Relaxed structures: HfTi4C2N3

Films of HfTi4C2N3 with (001) faces were cut to different thicknesses. Each has the bulk's composition, and bare surfaces. Indices refer to the conventional cell of the ordered crystal (C2/m). On the tetragonal axes of the simpler crystal in which C and N aren't told apart, (001) is of the type {110}. The in-plane lattice was held at the bulk's, and all atoms relaxed.

The (001) surface of HfTi4C2N3 (C2/m), 4.8 Å film, relaxed in r2SCAN:
10
Lattice="4.3326 0 0 -2.1663 4.8538 0 0 0 16.946" pbc="T T F"
C 2.166 3.555 6.492
Ti 0 3.522 6.709
Ti 0 0.412 7.535
N 2.166 0.394 7.572
N 0 2.417 8.473
Hf 2.166 2.417 8.473
Ti 0 4.421 9.411
N 2.166 4.439 9.374
Ti 0 1.311 10.237
C 2.166 1.278 10.454

The (001) surface of HfTi4C2N3 (C2/m), 4.8 Å film, relaxed in PBEsol:
10
Lattice="4.3069 0 0 -2.1534 4.8204 0 0 0 16.946" pbc="T T F"
C 2.153 3.522 6.504
Ti 0 3.492 6.722
Ti 0 0.416 7.547
N 2.153 0.393 7.563
N 0 2.4 8.473
Hf 2.153 2.4 8.473
Ti 0 4.384 9.399
N 2.153 4.407 9.383
Ti 0 1.308 10.224
C 2.153 1.278 10.442

The (001) surface of HfTi4C2N3 (C2/m), 9.7 Å film, relaxed in r2SCAN:
20
Lattice="4.3326 0 0 -2.1663 4.8538 0 0 0 21.7787" pbc="T T F"
C 2.166 3.582 6.483
Ti 0 3.593 6.688
N 2.166 0.401 7.555
Ti 0 0.357 7.661
N 0 2.433 8.33
Hf 2.166 2.346 8.372
N 2.166 4.348 9.445
Ti 0 4.368 9.531
C 2.166 1.438 10.402
Ti 0 1.455 10.467
Ti 2.166 3.357 11.311
C 0 3.375 11.377
Ti 2.166 0.445 12.248
N 0 0.465 12.334
N 2.166 2.38 13.449
Hf 0 2.467 13.407
Ti 2.166 4.456 14.117
N 0 4.412 14.224
Ti 2.166 1.22 15.091
C 0 1.23 15.296

The (001) surface of HfTi4C2N3 (C2/m), 9.7 Å film, relaxed in PBEsol:
20
Lattice="4.3069 0 0 -2.1534 4.8204 0 0 0 21.7787" pbc="T T F"
C 2.153 3.546 6.515
Ti 0 3.552 6.721
N 2.153 0.395 7.569
Ti 0 0.364 7.683
Hf 2.153 2.336 8.399
N 0 2.413 8.375
Ti 0 4.33 9.53
N 2.153 4.323 9.461
C 2.153 1.425 10.412
Ti 0 1.441 10.455
Ti 2.153 3.338 11.324
C 0 3.355 11.367
Ti 2.153 0.449 12.248
N 0 0.457 12.318
Hf 0 2.444 13.379
N 2.153 2.367 13.404
Ti 2.153 4.416 14.096
N 0 4.384 14.21
Ti 2.153 1.228 15.058
C 0 1.233 15.264

The (001) surface of HfTi4C2N3 (C2/m), 14.5 Å film, relaxed in r2SCAN:
30
Lattice="4.3326 0 0 -2.1663 4.8538 0 0 0 26.6114" pbc="T T F"
C 2.166 3.579 6.463
Ti 0 3.575 6.668
N 2.166 0.395 7.527
Ti 0 0.357 7.623
Hf 2.166 2.345 8.342
N 0 2.427 8.344
N 2.166 4.347 9.42
Ti 0 4.361 9.489
C 2.166 1.422 10.402
Ti 0 1.476 10.388
C 0 3.391 11.335
Ti 2.166 3.384 11.314
N 0 0.431 12.321
Ti 2.166 0.42 12.256
Hf 0 2.396 13.306
N 2.166 2.396 13.306
N 0 4.361 14.29
Ti 2.166 4.372 14.355
C 0 1.401 15.277
Ti 2.166 1.408 15.297
Ti 0 3.316 16.224
C 2.166 3.371 16.209
Ti 0 0.431 17.123
N 2.166 0.446 17.192
N 0 2.365 18.268
Hf 2.166 2.447 18.269
Ti 0 4.435 18.989
N 2.166 4.397 19.085
Ti 0 1.217 19.943
C 2.166 1.213 20.149

The (001) surface of HfTi4C2N3 (C2/m), 14.5 Å film, relaxed in PBEsol:
30
Lattice="4.3069 0 0 -2.1534 4.8204 0 0 0 26.6114" pbc="T T F"
C 2.153 3.546 6.51
Ti 0 3.535 6.717
N 2.153 0.391 7.557
Ti 0 0.364 7.666
Hf 2.153 2.333 8.389
N 0 2.411 8.396
Ti 0 4.325 9.508
N 2.153 4.319 9.455
C 2.153 1.41 10.43
Ti 0 1.457 10.405
C 0 3.367 11.346
Ti 2.153 3.364 11.334
N 0 0.423 12.328
Ti 2.153 0.422 12.278
Hf 0 2.38 13.306
N 2.153 2.38 13.306
N 0 4.336 14.283
Ti 2.153 4.337 14.334
C 0 1.392 15.265
Ti 2.153 1.395 15.277
Ti 0 3.303 16.206
C 2.153 3.349 16.181
Ti 0 0.434 17.103
N 2.153 0.44 17.157
N 0 2.349 18.215
Hf 2.153 2.427 18.222
Ti 0 4.396 18.946
N 2.153 4.369 19.054
Ti 0 1.224 19.894
C 2.153 1.213 20.101

The (001) surface of HfTi4C2N3 (C2/m), 19.3 Å film, relaxed in r2SCAN:
40
Lattice="4.3326 0 0 -2.1663 4.8538 0 0 0 31.4442" pbc="T T F"
C 2.166 3.581 6.443
Ti 0 3.578 6.649
N 2.166 0.396 7.51
Ti 0 0.36 7.602
Hf 2.166 2.349 8.321
N 0 2.427 8.326
N 2.166 4.35 9.402
Ti 0 4.365 9.474
C 2.166 1.424 10.382
Ti 0 1.477 10.37
C 0 3.391 11.314
Ti 2.166 3.38 11.302
Ti 2.166 0.415 12.249
N 0 0.435 12.298
Hf 0 2.393 13.279
N 2.166 2.403 13.281
N 0 4.358 14.266
Ti 2.166 4.369 14.315
C 0 1.387 15.272
Ti 2.166 1.414 15.251
Ti 0 3.357 16.193
C 2.166 3.385 16.173
Ti 0 0.403 17.129
N 2.166 0.413 17.178
N 0 2.369 18.163
Hf 2.166 2.379 18.165
N 2.166 4.337 19.146
Ti 0 4.357 19.195
Ti 0 1.391 20.142
C 2.166 1.381 20.131
C 0 3.348 21.062
Ti 2.166 3.295 21.074
N 0 0.422 22.042
Ti 2.166 0.407 21.97
N 2.166 2.344 23.118
Hf 0 2.423 23.123
Ti 2.166 4.412 23.842
N 0 4.375 23.934
Ti 2.166 1.194 24.795
C 0 1.191 25.001

The (001) surface of HfTi4C2N3 (C2/m), 19.3 Å film, relaxed in PBEsol:
40
Lattice="4.3069 0 0 -2.1534 4.8204 0 0 0 31.4442" pbc="T T F"
C 2.153 3.549 6.51
Ti 0 3.539 6.718
N 2.153 0.393 7.56
Ti 0 0.367 7.663
Hf 2.153 2.338 8.387
N 0 2.411 8.398
Ti 0 4.33 9.512
N 2.153 4.324 9.457
C 2.153 1.413 10.428
Ti 0 1.459 10.406
C 0 3.368 11.344
Ti 2.153 3.361 11.341
N 0 0.428 12.322
Ti 2.153 0.418 12.29
Hf 0 2.375 13.299
N 2.153 2.386 13.299
N 0 4.333 14.278
Ti 2.153 4.334 14.315
C 0 1.378 15.279
Ti 2.153 1.4 15.253
Ti 0 3.339 16.191
C 2.153 3.361 16.165
Ti 0 0.405 17.13
N 2.153 0.406 17.166
N 0 2.353 18.145
Hf 2.153 2.364 18.145
N 2.153 4.311 19.122
Ti 0 4.321 19.154
Ti 0 1.378 20.103
C 2.153 1.371 20.1
C 0 3.326 21.016
Ti 2.153 3.28 21.038
Ti 2.153 0.409 21.933
N 0 0.415 21.988
N 2.153 2.328 23.046
Hf 0 2.401 23.057
Ti 2.153 4.372 23.781
N 0 4.346 23.884
Ti 2.153 1.2 24.727
C 0 1.19 24.934
